Relaxed structures: Hf2NbO6

Biaxial strain was applied to Hf2NbO6 in the (0001) plane. Positive strain is tensile. Indices refer to the conventional cell of the ordered crystal (P-3m1). On the cubic axes of the simpler crystal in which Nb and Hf aren't told apart, (0001) is of the type {111}. The atoms and the rest of the lattice relaxed, so that the only stress is the imposed one.

Hf2NbO6 (P-3m1), -3% biaxial strain in the (0001) plane, relaxed in r2SCAN (VASP):
{"group": "P-3m1", "cell": {"a": 3.43, "c": 9.091}, "sites": [["Hf", "2d", "1/3", "2/3", 0.6679], ["Nb", "1a", 0, 0, 0], ["O", "2c", 0, 0, 0.2448], ["O", "2d", "1/3", "2/3", 0.4191], ["O", "2d", "1/3", "2/3", 0.9146]]}

Hf2NbO6 (P-3m1), -3% biaxial strain in the (0001) plane, relaxed in PBEsol (VASP):
{"group": "P-3m1", "cell": {"a": 3.419, "c": 9.051}, "sites": [["Hf", "2d", "1/3", "2/3", 0.6683], ["Nb", "1a", 0, 0, 0], ["O", "2c", 0, 0, 0.2435], ["O", "2d", "1/3", "2/3", 0.4194], ["O", "2d", "1/3", "2/3", 0.9148]]}

Hf2NbO6 (P-3m1), -1.5% biaxial strain in the (0001) plane, relaxed in r2SCAN (VASP):
{"group": "P-3m1", "cell": {"a": 3.483, "c": 8.913}, "sites": [["Hf", "2d", "1/3", "2/3", 0.6676], ["Nb", "1a", 0, 0, 0], ["O", "2c", 0, 0, 0.2465], ["O", "2d", "1/3", "2/3", 0.4183], ["O", "2d", "1/3", "2/3", 0.9162]]}

Hf2NbO6 (P-3m1), -1.5% biaxial strain in the (0001) plane, relaxed in PBEsol (VASP):
{"group": "P-3m1", "cell": {"a": 3.472, "c": 8.876}, "sites": [["Hf", "2d", "1/3", "2/3", 0.6681], ["Nb", "1a", 0, 0, 0], ["O", "2c", 0, 0, 0.2454], ["O", "2d", "1/3", "2/3", 0.4183], ["O", "2d", "1/3", "2/3", 0.9167]]}

Hf2NbO6 (P-3m1), +1.5% biaxial strain in the (0001) plane, relaxed in r2SCAN (VASP):
{"group": "P-3m1", "cell": {"a": 3.59, "c": 8.573}, "sites": [["Hf", "2d", "1/3", "2/3", 0.6677], ["Nb", "1a", 0, 0, 0], ["O", "2c", 0, 0, 0.2504], ["O", "2d", "1/3", "2/3", 0.4155], ["O", "2d", "1/3", "2/3", 0.9212]]}

Hf2NbO6 (P-3m1), +1.5% biaxial strain in the (0001) plane, relaxed in PBEsol (VASP):
{"group": "P-3m1", "cell": {"a": 3.578, "c": 8.53}, "sites": [["Hf", "2d", "1/3", "2/3", 0.6682], ["Nb", "1a", 0, 0, 0], ["O", "2c", 0, 0, 0.2498], ["O", "2d", "1/3", "2/3", 0.4152], ["O", "2d", "1/3", "2/3", 0.9226]]}

Hf2NbO6 (P-3m1), +3% biaxial strain in the (0001) plane, relaxed in r2SCAN (VASP):
{"group": "P-3m1", "cell": {"a": 3.643, "c": 8.414}, "sites": [["Hf", "2d", "1/3", "2/3", 0.6679], ["Nb", "1a", 0, 0, 0], ["O", "2c", 0, 0, 0.2524], ["O", "2d", "1/3", "2/3", 0.4138], ["O", "2d", "1/3", "2/3", 0.924]]}

Hf2NbO6 (P-3m1), +3% biaxial strain in the (0001) plane, relaxed in PBEsol (VASP):
{"group": "P-3m1", "cell": {"a": 3.631, "c": 8.366}, "sites": [["Hf", "2d", "1/3", "2/3", 0.6684], ["Nb", "1a", 0, 0, 0], ["O", "2c", 0, 0, 0.2522], ["O", "2d", "1/3", "2/3", 0.4133], ["O", "2d", "1/3", "2/3", 0.9258]]}

Hf2NbO6 (P-3m1), +3% biaxial strain in the (0001) plane, other dimensions held, relaxed in r2SCAN (VASP):
{"group": "P-3m1", "cell": {"a": 3.643, "c": 8.742}, "sites": [["Hf", "2d", "1/3", "2/3", 0.6675], ["Nb", "1a", 0, 0, 0], ["O", "2c", 0, 0, 0.2501], ["O", "2d", "1/3", "2/3", 0.416], ["O", "2d", "1/3", "2/3", 0.9203]]}

Hf2NbO6 (P-3m1), +3% biaxial strain in the (0001) plane, other dimensions held, relaxed in PBEsol (VASP):
{"group": "P-3m1", "cell": {"a": 3.631, "c": 8.704}, "sites": [["Hf", "2d", "1/3", "2/3", 0.6681], ["Nb", "1a", 0, 0, 0], ["O", "2c", 0, 0, 0.2493], ["O", "2d", "1/3", "2/3", 0.4157], ["O", "2d", "1/3", "2/3", 0.9215]]}
